Relaxed structures: Cu2NCl

Films of Cu2NCl with (100) faces were cut to different thicknesses. Each has the bulk's composition, and bare surfaces. Indices refer to the conventional cell of the ordered crystal (C2). The in-plane lattice was held at the bulk's, and all atoms relaxed.

The (100) surface of Cu2NCl (C2), 4.7 Å film, relaxed in PBEsol (VASP):
8
Lattice="5.364 0 0 0 5.0328 0 0 0 17.4283" pbc="T T F"
Cl 0.196 1.18 6.441
Cu 1.467 0.899 8.315
Cu 4.292 0.897 8.317
N 2.879 2.056 8.586
N 0.197 4.573 8.842
Cu 1.609 3.416 9.113
Cu 4.148 3.413 9.112
Cl 2.88 3.697 10.987

The (100) surface of Cu2NCl (C2), 7.1 Å film, relaxed in PBEsol (VASP):
12
Lattice="5.364 0 0 0 5.0328 0 0 0 19.7957" pbc="T T F"
Cl 4.568 0.013 6.889
Cu 3.028 1.32 7.488
N 1.673 2.359 7.961
Cu 0.588 0.985 8.357
Cu 2.009 3.844 8.923
N 1.157 0.143 9.898
Cl 3.839 2.946 9.898
Cu 0.304 3.844 10.873
Cu 1.726 0.985 11.439
N 0.641 2.359 11.835
Cu 4.649 1.32 12.307
Cl 3.109 0.013 12.907

The (100) surface of Cu2NCl (C2), 9.5 Å film, relaxed in PBEsol (VASP):
16
Lattice="5.364 0 0 0 5.0328 0 0 0 22.1632" pbc="T T F"
Cl 5.286 0.277 6.646
Cu 3.637 1.437 7.199
N 2.221 2.298 7.759
Cu 1.166 1.011 8.418
Cu 2.005 3.565 8.983
Cl 3.994 2.927 9.849
N 1.107 4.916 9.834
Cu 0.409 3.7 11.04
Cu 1.142 1.184 11.123
Cl 2.921 0.411 12.314
N 0.444 2.4 12.329
Cu 4.909 1.048 13.18
Cu 0.384 3.527 13.746
N 4.693 4.814 14.404
Cu 3.278 3.954 14.964
Cl 1.629 2.793 15.517
